Relaxed structures: Si7C4Ge3

In Si7C4Ge3, one C atom in 8 (site 1 of 4) was replaced by B, N or P. All runs used one cell of 28 atoms, in which the atoms and the lattice relaxed.

Si7C4Ge3 (P1), relaxed in PBEsol:
28
Lattice="0.9624 3.281 -4.7245 -0.9631 3.2832 4.7258 11.6123 -1.6413 4.7853" pbc="T T T"
Si 2.858 3.283 -3.415
Ge 2.144 1.642 -1.948
Ge 5.823 1.636 -1.257
C 9.079 1.641 -0.596
Si 3.742 1.641 -0.261
Si 3.741 4.923 -0.26
Ge 12.418 1.64 0.145
Si 7.427 1.64 0.425
C 3.702 3.282 0.725
Si 10.192 1.641 0.98
Si 1.895 3.284 1.311
C 7.112 0 1.457
C 7.112 3.282 1.457
Si 5.229 -0.004 1.892
Si 5.229 3.278 1.893
C 9.951 0 2.027
C 9.951 3.282 2.027
Ge 1.181 1.643 2.777
Si 8.286 0.001 3.017
Si 8.285 3.283 3.018
Si 11.43 0 3.203
Si 11.43 3.282 3.204
Ge 4.86 1.637 3.469
C 8.116 1.642 4.129
Ge 11.455 1.641 4.87
Si 6.464 1.641 5.15
C 2.739 3.283 5.45
Si 9.229 1.642 5.705

Si7C4Ge3 (started in P1), relaxed in HSE06:
{"group": "Cm", "cell": {"a": 24.806, "b": 3.371, "c": 4.814, "beta": 101.06}, "sites": [["C", "2a", 0.0875, 0.5, 0.5925], ["C", "2a", 0.1438, 0, 0.1533], ["C", "2a", 0.2066, 0.5, 0.7124], ["C", "2a", 0.3475, 0.5, 0.8423], ["Ge", "2a", 0.0046, 0, 0.0167], ["Ge", "2a", 0.2798, 0, 0.28], ["Ge", "2a", 0.4305, 0, 0.4391], ["Si", "2a", 0.0195, 0.5, 0.7132], ["Si", "2a", 0.0858, 0, 0.369], ["Si", "2a", 0.1464, 0.5, 0.9211], ["Si", "2a", 0.2025, 0, 0.4848], ["Si", "2a", 0.2778, 0.5, 0.9633], ["Si", "2a", 0.3538, 0, 0.6504], ["Si", "2a", 0.4139, 0.5, 0.1121]]}

B substituting for C (site 1 of 4) in Si7C4Ge3 (P1), 1 in 8, relaxed in PBEsol:
28
Lattice="0.9772 3.268 -4.7881 -0.9777 3.2678 4.7878 11.6424 -1.6349 4.8196" pbc="T T T"
Si 2.833 3.269 -3.522
Ge 2.128 1.675 -1.995
Ge 5.852 1.674 -1.273
C 9.119 1.636 -0.615
Si 3.741 1.678 -0.305
Si 3.738 4.857 -0.305
Ge 12.433 1.634 0.108
Si 7.461 1.631 0.417
C 3.702 3.267 0.739
Si 10.223 1.633 0.977
Si 1.897 3.264 1.355
C 7.199 0 1.471
C 7.123 3.267 1.473
Si 5.331 0.001 1.877
Si 5.228 3.269 1.917
C 9.992 0 2.037
C 9.964 3.266 2.033
Ge 1.139 1.59 2.797
Si 8.335 -0.002 3.045
Si 8.302 3.268 3.044
Si 11.46 -0.007 3.221
Si 11.439 3.273 3.22
Ge 4.875 1.596 3.516
C 8.146 1.63 4.173
Ge 11.489 1.632 4.907
Si 6.487 1.637 5.207
B 2.759 3.268 5.493
Si 9.254 1.633 5.764

B substituting for C (site 1 of 4) in Si7C4Ge3 (P1), 1 in 8, relaxed in HSE06:
28
Lattice="0.9749 3.3269 -4.7846 -0.9749 3.3283 4.7856 11.5373 -1.6631 4.8011" pbc="T T T"
Si 2.805 3.329 -3.488
Ge 2.12 1.702 -2.017
Ge 5.789 1.698 -1.304
C 9.045 1.667 -0.619
Si 3.702 1.71 -0.304
Si 3.699 4.945 -0.304
Ge 12.35 1.665 0.061
Si 7.378 1.658 0.396
C 3.658 3.327 0.722
Si 10.163 1.664 0.964
Si 1.874 3.327 1.378
C 7.125 0.001 1.458
C 7.043 3.328 1.458
Si 5.261 0 1.91
Si 5.151 3.328 1.945
C 9.925 0.002 2.024
C 9.894 3.327 2.02
Ge 1.131 1.626 2.77
Si 8.264 0 3.029
Si 8.229 3.329 3.029
Si 11.368 -0.006 3.236
Si 11.344 3.333 3.238
Ge 4.816 1.629 3.482
C 8.079 1.662 4.167
Ge 11.414 1.662 4.854
Si 6.408 1.67 5.183
B 2.722 3.329 5.473
Si 9.201 1.665 5.75

N substituting for C (site 1 of 4) in Si7C4Ge3 (P1), 1 in 8, relaxed in PBEsol (doubtful: the cells may differ in a second way, such as a distortion that only some of them made, so their differences needn't come from the stated change):
28
Lattice="1.0361 3.0802 -4.6719 -0.9438 3.0789 4.6897 12.3171 -1.369 4.8185" pbc="T T T"
Si 2.87 2.791 -3.8
Ge 2.214 1.502 -1.49
Ge 6.267 1.799 -1.185
C 9.596 1.658 -0.503
Si 4.164 1.714 -0.195
Ge 12.925 1.504 0.428
Si 7.941 1.696 0.446
C 4.005 3.242 0.883
Si 10.68 1.624 1.073
Si 2.069 3.309 1.305
C 7.653 0.138 1.49
C 7.611 3.22 1.545
Si 5.811 0.22 1.813
Si 5.662 3.19 1.913
C 10.456 0.076 2.132
C 10.506 3.195 2.102
Ge 1.398 1.299 2.679
Si 12.216 3.321 3.02
Si 8.798 0.111 3.053
Si 8.824 3.201 3.055
Si 12.072 -0.121 3.169
Ge 5.136 1.619 3.579
C 8.563 1.654 4.146
Si 2.934 1.759 4.526
Ge 12.047 1.71 4.941
Si 6.919 1.659 5.113
N 3.566 3.269 5.348
Si 9.732 1.647 5.66

P substituting for C (site 1 of 4) in Si7C4Ge3 (P1), 1 in 8, relaxed in PBEsol:
28
Lattice="0.9572 3.112 -4.6338 -0.9765 3.1118 4.6297 12.7071 -1.5917 4.9013" pbc="T T T"
Si 4.205 1.582 -0.509
C 9.819 1.532 -0.435
Si 4.127 4.474 -0.307
Si 8.173 1.515 0.511
C 4.191 2.963 0.769
P 3.952 -0.005 1.042
Si 2.184 2.889 1.006
Si 1.655 0.413 1.078
Si 10.961 1.551 1.088
C 7.974 -0.005 1.639
C 7.821 3.051 1.587
Si 5.854 2.912 1.767
Si 6.096 0.101 1.98
C 10.806 0.007 2.189
C 10.697 3.056 2.231
Ge 1.348 4.633 2.57
Si 9.136 -0.009 3.145
Si 12.484 0.261 3.12
Ge 1.131 1.682 3.13
Si 9.021 3.061 3.131
Si 12.288 2.835 3.334
Ge 5.499 4.546 3.487
Ge 5.428 1.604 3.722
C 8.853 1.52 4.264
Ge 12.239 -1.421 4.868
Si 7.215 1.528 5.231
Ge 12.333 1.431 5.347
Si 10.006 1.515 5.806
